Relaxed structures: Cu3Al

In Cu3Al, every Cu atom was replaced by Rh or Pt. Each began in the structure of Cu3Al, and the atoms and the lattice relaxed within its symmetry.

Cu3Al (Pmmn), relaxed in r2SCAN (VASP):
{"group": "Pmmn", "origin": 2, "cell": {"a": 4.193, "b": 5.109, "c": 4.502}, "sites": [["Al", "2b", 0.25, 0.75, 0.1625], ["Cu", "2a", 0.25, 0.25, 0.1645], ["Cu", "4e", 0.25, 0.001, 0.6617]]}

Rh3Al (Pmmn), relaxed in r2SCAN (VASP):
{"group": "Pmmn", "origin": 2, "cell": {"a": 4.378, "b": 5.442, "c": 4.61}, "sites": [["Al", "2b", 0.25, 0.75, 0.1671], ["Rh", "2a", 0.25, 0.25, 0.1664], ["Rh", "4e", 0.25, 0.5017, 0.6704]]}

Rh3Al (Pmmn), relaxed in PBEsol (VASP):
{"group": "Pmmn", "origin": 2, "cell": {"a": 4.358, "b": 5.414, "c": 4.589}, "sites": [["Al", "2b", 0.25, 0.75, 0.1668], ["Rh", "2a", 0.25, 0.25, 0.1668], ["Rh", "4e", 0.25, 0.5016, 0.669]]}

Pt3Al (Pmmn), unstable to distortion according to a learned potential, relaxed in r2SCAN (VASP):
{"group": "Pmmn", "origin": 2, "cell": {"a": 4.476, "b": 5.565, "c": 4.787}, "sites": [["Al", "2b", 0.25, 0.75, 0.1764], ["Pt", "2a", 0.25, 0.25, 0.1712], ["Pt", "4e", 0.25, 0.5046, 0.6735]]}

Pt3Al (Pmmn), unstable to distortion according to a learned potential, relaxed in PBEsol (VASP):
{"group": "Pmmn", "origin": 2, "cell": {"a": 4.458, "b": 5.538, "c": 4.763}, "sites": [["Al", "2b", 0.25, 0.75, 0.1756], ["Pt", "2a", 0.25, 0.25, 0.1735], ["Pt", "4e", 0.25, 0.5042, 0.6737]]}

Rh3Al (Pmmn), held on the lattice of Cu3Al, relaxed in r2SCAN (VASP):
{"group": "Pmmn", "origin": 2, "cell": {"a": 4.193, "b": 5.109, "c": 4.503}, "sites": [["Al", "2b", 0.25, 0.75, 0.1653], ["Rh", "2a", 0.25, 0.25, 0.1624], ["Rh", "4e", 0.25, 0.5011, 0.6682]]}

Rh3Al (Pmmn), held on the lattice of Cu3Al, relaxed in PBEsol (VASP):
{"group": "Pmmn", "origin": 2, "cell": {"a": 4.181, "b": 5.1, "c": 4.495}, "sites": [["Al", "2b", 0.25, 0.75, 0.165], ["Rh", "2a", 0.25, 0.25, 0.1628], ["Rh", "4e", 0.25, 0.501, 0.6673]]}
